Relaxed structures: KNa2PO3S

In KNa2PO3S, every Na atom was replaced by Li or Ag. Each began in the structure of KNa2PO3S, and the atoms and the lattice relaxed within its symmetry.

KLi2PO3S (Cm), relaxed in PBEsol:
{"group": "Cm", "cell": {"a": 7.251, "b": 7.274, "c": 5.358, "beta": 127.6}, "sites": [["K", "2a", 0.0053, 0, 0.015], ["Li", "4b", 0.0163, 0.2916, 0.4949], ["O", "2a", 0.4183, 0, 0.6027], ["O", "4b", 0.276, 0.1749, 0.8677], ["P", "2a", 0.3995, 0, 0.8762], ["S", "2a", 0.2292, 0.5, 0.3092]]}

KAg2PO3S (Cm), unstable to distortion according to a learned potential, relaxed in PBEsol:
{"group": "Cm", "cell": {"a": 6.716, "b": 7.454, "c": 5.979, "beta": 121.55}, "sites": [["Ag", "4b", 0.0222, 0.2583, 0.5558], ["K", "2a", 0.0315, 0, 0.0413], ["O", "2a", 0.4914, 0, 0.2906], ["O", "4b", 0.2113, 0.3281, 0.1163], ["P", "2a", 0.082, 0.5, 0.1024], ["S", "2a", 0.2913, 0, 0.6932]]}

KAg2PO3S (Cm), held on the lattice of KNa2PO3S, relaxed in r2SCAN:
{"group": "Cm", "cell": {"a": 7.672, "b": 7.903, "c": 5.481, "beta": 127.85}, "sites": [["Ag", "4b", 0.472, 0.2446, 0.4431], ["K", "2a", 0.0089, 0, 0.0066], ["O", "2a", 0.4117, 0, 0.6137], ["O", "4b", 0.3102, 0.1622, 0.9086], ["P", "2a", 0.4138, 0, 0.8952], ["S", "2a", 0.2381, 0.5, 0.3096]]}

KAg2PO3S (Cm), held on the lattice of KNa2PO3S, relaxed in PBEsol:
{"group": "Cm", "cell": {"a": 7.654, "b": 7.961, "c": 5.467, "beta": 127.87}, "sites": [["Ag", "4b", 0.4619, 0.2471, 0.4426], ["K", "2a", 0.0062, 0, 0.0063], ["O", "2a", 0.4204, 0, 0.6143], ["O", "4b", 0.3127, 0.1625, 0.9066], ["P", "2a", 0.4172, 0, 0.8951], ["S", "2a", 0.2437, 0.5, 0.3142]]}
